Relaxed structures: CeCoGeH

Biaxial strain was applied to CeCoGeH in the (110) plane. Positive strain is tensile. The atoms and the rest of the lattice relaxed, so that the only stress is the imposed one.

CeCoGeH (P4/nmm), relaxed in r2SCAN (VASP):
{"group": "P4/nmm", "origin": 2, "cell": {"a": 3.97, "c": 7.426}, "sites": [["Ce", "2c", 0.25, 0.25, 0.677], ["Co", "2a", 0.25, 0.75, 0], ["Ge", "2c", 0.25, 0.25, 0.169], ["H", "2b", 0.25, 0.75, 0.5]]}

CeCoGeH (P4/nmm), relaxed in PBEsol (VASP):
{"group": "P4/nmm", "origin": 2, "cell": {"a": 3.964, "c": 7.182}, "sites": [["Ce", "2c", 0.25, 0.25, 0.6757], ["Co", "2a", 0.25, 0.75, 0], ["Ge", "2c", 0.25, 0.25, 0.1765], ["H", "2b", 0.25, 0.75, 0.5]]}

CeCoGeH (P4/nmm), relaxed in LDA (GPAW):
{"group": "P4/nmm", "origin": 2, "cell": {"a": 3.943, "c": 7.126}, "sites": [["Ce", "2c", 0.25, 0.25, 0.6747], ["Co", "2a", 0.25, 0.75, 0], ["Ge", "2c", 0.25, 0.25, 0.1761], ["H", "2b", 0.25, 0.75, 0.5]]}

CeCoGeH (P4/nmm), -0.8% biaxial strain in the (110) plane, relaxed in r2SCAN (VASP):
{"group": "Cmme", "cell": {"a": 5.569, "b": 5.639, "c": 7.366}, "sites": [["Ce", "4g", 0, 0.25, 0.3236], ["Co", "4a", 0.25, 0, 0], ["Ge", "4g", 0, 0.25, 0.8296], ["H", "4b", 0.25, 0, 0.5]]}

CeCoGeH (P4/nmm), -0.8% biaxial strain in the (110) plane, relaxed in PBEsol (VASP):
{"group": "Cmme", "cell": {"a": 5.561, "b": 5.633, "c": 7.125}, "sites": [["Ce", "4g", 0, 0.25, 0.325], ["Co", "4a", 0.25, 0, 0], ["Ge", "4g", 0, 0.25, 0.822], ["H", "4b", 0.25, 0, 0.5]]}

CeCoGeH (P4/nmm), -1.6% biaxial strain in the (110) plane, relaxed in r2SCAN (VASP):
{"group": "Cmme", "cell": {"a": 5.524, "b": 5.666, "c": 7.307}, "sites": [["Ce", "4g", 0, 0.25, 0.3243], ["Co", "4a", 0.25, 0, 0], ["Ge", "4g", 0, 0.25, 0.8283], ["H", "4b", 0.25, 0, 0.5]]}

CeCoGeH (P4/nmm), -1.6% biaxial strain in the (110) plane, relaxed in PBEsol (VASP):
{"group": "Cmme", "cell": {"a": 5.516, "b": 5.662, "c": 7.068}, "sites": [["Ce", "4g", 0, 0.25, 0.3256], ["Co", "4a", 0.25, 0, 0], ["Ge", "4g", 0, 0.25, 0.8207], ["H", "4b", 0.25, 0, 0.5]]}

CeCoGeH (P4/nmm), -2.4% biaxial strain in the (110) plane, relaxed in r2SCAN (VASP):
{"group": "Cmme", "cell": {"a": 5.479, "b": 5.694, "c": 7.247}, "sites": [["Ce", "4g", 0, 0.25, 0.325], ["Co", "4a", 0.25, 0, 0], ["Ge", "4g", 0, 0.25, 0.827], ["H", "4b", 0.25, 0, 0.5]]}

CeCoGeH (P4/nmm), -2.4% biaxial strain in the (110) plane, relaxed in PBEsol (VASP):
{"group": "Cmme", "cell": {"a": 5.471, "b": 5.695, "c": 7.01}, "sites": [["Ce", "4g", 0, 0.25, 0.3264], ["Co", "4a", 0.25, 0, 0], ["Ge", "4g", 0, 0.25, 0.8195], ["H", "4b", 0.25, 0, 0.5]]}

CeCoGeH (P4/nmm), -2.4% biaxial strain in the (110) plane, relaxed in LDA (GPAW):
{"group": "Cmme", "cell": {"a": 5.442, "b": 5.675, "c": 6.956}, "sites": [["Ce", "4g", 0, 0.25, 0.3271], ["Co", "4a", 0.25, 0, 0], ["Ge", "4g", 0, 0.25, 0.8201], ["H", "4b", 0.25, 0, 0.5]]}

CeCoGeH (P4/nmm), -2.4% biaxial strain in the (110) plane, other dimensions held, relaxed in r2SCAN (VASP):
{"group": "Cmme", "cell": {"a": 5.479, "b": 5.614, "c": 7.247}, "sites": [["Ce", "4g", 0, 0.25, 0.3256], ["Co", "4a", 0.25, 0, 0], ["Ge", "4g", 0, 0.25, 0.8259], ["H", "4b", 0.25, 0, 0.5]]}

CeCoGeH (P4/nmm), -2.4% biaxial strain in the (110) plane, other dimensions held, relaxed in PBEsol (VASP):
{"group": "Cmme", "cell": {"a": 5.471, "b": 5.606, "c": 7.01}, "sites": [["Ce", "4g", 0, 0.25, 0.327], ["Co", "4a", 0.25, 0, 0], ["Ge", "4g", 0, 0.25, 0.818], ["H", "4b", 0.25, 0, 0.5]]}
